Monoclinic Pt3TeSOSe3 from first principles

This crystal was derived from Pt3TeS2Se3 (Cm; itself made from PtSe2 by substitution) by replacing 50% of the S by O in an ordered pattern.

How was it computed?
We optimised the atoms and lattice with plane-wave r2SCAN+rVV10 in our DFT code, keeping the symmetry. We then ran the hybrid HSE06 (VASP) on the result. For comparison we relaxed it with rVV10 (our DFT code).

Computing times, on virtual CPUs of a shared AMD EPYC server
Method | k-points | One run
r2SCAN+rVV10 (our DFT code) | 8×8×4 | 3.1 min on 1 CPU
rVV10 (our DFT code) | 8×8×4 | 2.4 min on 1 CPU
r2SCAN (our DFT code) | 8×8×4 | 2.2 min on 1 CPU
rMGGAC (VASP) | 8×8×4 | not given
HSE06 (VASP) | 5×5×2 | not given
One run is the wall time to compute the 9-atom cell from scratch, at fixed geometry with those k-points, plus any analysis of its bands, orbitals and charges, which differs between methods.

Spin-orbit coupling is left out of the properties listed below, though the crystal holds Pt and Te. The formation energy's elemental references include the S8 molecule.

Where are the atoms?
The crystal is monoclinic (Cm). Its primitive cell in extended XYZ format, in Å:
9
Lattice="-1.8309 -6.1791 -0.1445 1.8309 -6.1791 -0.1445 0 1.0579 8.0537" pbc="T T T"
O 0 -9.404 6.582
S 0 -5.628 6.394
Se 0 -2.101 1.006
Se 0 -1.206 4.345
Se 0 -5.491 1.334
Te 0 -10.174 3.576
Pt 0 -11.218 7.662
Pt 0 -3.488 5.425
Pt 0 -7.791 2.5

What does the calculation predict?
Property | r2SCAN+rVV10 | HSE06 | rVV10
Band gap (eV) | 0.17 | 0.54 | 0.00
Formation energy (eV/atom) | −0.398 | n/a | −0.343
Volume per atom (Å³) | 20.19 | n/a | 20.90
Bulk modulus (GPa) | n/a | n/a | 47
Shear modulus (GPa) | n/a | n/a | 28

What is known of its stability?
At 0 K, r2SCAN+rVV10 finds no imaginary vibration at the zone centre. Its r2SCAN+rVV10 energy of mixing from Pt3TeS2Se3 and Pt3TeO2Se3 in the Cm structure is +19 meV/atom.